Ba2Mg2Sb2As (Cm)

This crystal was derived from Ba2Mg2Sb3 (C2/m) by replacing 33.3% of the Sb by As in an ordered pattern.

Method
VASP relaxed the cell in HSE06, with PBE PAW potentials (Mg, As, Sb_GW, Ba_sv_GW), a 520 eV cutoff, Gaussian smearing of 0.02 eV, 25% exact exchange screened at 0.2 1/Å, and energies, forces and stresses corrected to twice the k-points along each axis by r2SCAN's change. A copy was also relaxed with r2SCAN (VASP).

Computing times, on virtual CPUs of a shared Intel Xeon server
Method | k-points | One run
HSE06 (VASP) | 3×3×3 | 12 min on 16 CPUs
r2SCAN (VASP) | 5×5×5 | 5.5 min on 8 CPUs
MS-B86bl (VASP) | 5×5×5 | 6 min on 6 CPUs
One run is the wall time to compute the 14-atom cell from scratch, at fixed geometry with those k-points, plus any analysis of its bands, orbitals and charges, which differs between methods. Semilocal runs correct the energies, forces and stresses of HSE06 (VASP) for a coarse k-mesh, and a single run's time leaves them out.

Spin-orbit coupling is left out of the properties listed below, though the crystal holds Sb. The HSE06 k-mesh is coarse, which can put its gap about 0.1 eV off.

Structure
The crystal is monoclinic, Cm (No. 8), with a = 17.925 Å, b = 4.737 Å, c = 13.268 Å, β = 126.2°. Its sites are Mg 2a (0.9153, 0, 0.8502), 2a (0.0900, 0, 0.1619), 2a (0.5374, 0, 0.8064), 2a (0.4705, 0, 0.1870); Sb 2a (0.8886, 0, 0.0430), 2a (0.1113, 0, 0.9602), 2a (0.3459, 0, 0.6975), 2a (0.4318, 0, 0.3817); As 2a (0.6497, 0, 0.2959), 2a (0.5719, 0, 0.6260); Ba 2a (0.8880, 0, 0.5404), 2a (0.1082, 0, 0.4540), 2a (0.7655, 0, 0.1702), 2a (0.2258, 0, 0.8256).

Properties
Method | Band gap (eV) | Formation energy (eV/atom) | Volume per atom (Å³)
HSE06 | 0.84 | −1.015 | 32.45
r2SCAN | 0.57 | −1.058 | 32.69

In HSE06 the gap is nearly direct. PBEsol in the program GPAW disagrees on the band gap, giving 0.23 eV. Local-orbital LDA in the program SIESTA disagrees on the band gap, giving 0.29 eV.

Stability
At 0 K, the machine-learned potential PET-OMat-S+D3(BJ) finds no imaginary vibration in a supercell of 28 atoms. Its HSE06 energy of mixing from Ba2Mg2Sb3 and Ba2Mg2As3 in the C2/m structure is +23 meV/atom.